Relaxed structures: ZrLiSiAs

Films of ZrLiSiAs with (100) faces were cut to different thicknesses. Each has the bulk's composition, and bare surfaces. Indices refer to the conventional cell of the ordered crystal (P4/nmm). The in-plane lattice was held at the bulk's, and all atoms relaxed.

ZrLiSiAs (P4/nmm), relaxed in PBEsol (VASP):
{"group": "P4/nmm", "origin": 2, "cell": {"a": 3.626, "c": 9.903}, "sites": [["As", "2c", 0.25, 0.25, 0.3204], ["Li", "2b", 0.25, 0.75, 0.5], ["Si", "2a", 0.25, 0.75, 0], ["Zr", "2c", 0.25, 0.25, 0.7839]]}

The (100) surface of ZrLiSiAs (P4/nmm), 3.6 Å film, relaxed in PBEsol (VASP):
8
Lattice="3.6264 0 0 0 9.9039 0 0 0 14.8137" pbc="T T F"
As 0 3.833 5.992
Li 1.813 5.497 6.204
Si 1.813 9.438 6.734
Zr 1.813 2.198 6.85
Zr 0 7.706 7.963
Si 0 0.466 8.08
Li 0 4.407 8.61
As 1.813 6.071 8.821

The (100) surface of ZrLiSiAs (P4/nmm), 5.4 Å film, relaxed in PBEsol (VASP):
12
Lattice="3.6264 0 0 0 9.9039 0 0 0 16.6275" pbc="T T F"
Li 1.813 4.702 5.959
As 0 2.998 6.359
Si 1.813 0.14 6.621
Zr 0 7.935 6.819
Si 0 0.254 8.314
Zr 1.813 2.354 8.314
Li 0 4.824 8.314
As 1.813 6.608 8.314
Zr 0 7.935 9.808
Si 1.813 0.14 10.006
As 0 2.998 10.269
Li 1.813 4.702 10.669

The (100) surface of ZrLiSiAs (P4/nmm), 7.3 Å film, relaxed in PBEsol (VASP):
16
Lattice="3.6264 0 0 0 9.9039 0 0 0 18.4412" pbc="T T F"
Li 1.813 4.694 6.106
As 0 3.076 6.525
Si 1.813 9.886 6.632
Zr 0 7.852 6.722
Li 0 4.883 8.233
As 1.813 6.629 8.204
Si 0 0.021 8.293
Zr 1.813 2.206 8.258
Si 1.813 9.883 10.148
As 0 3.274 10.237
Li 1.813 5.021 10.208
Zr 0 7.698 10.183
Zr 1.813 2.052 11.719
Si 0 0.018 11.809
As 1.813 6.828 11.916
Li 0 5.21 12.336
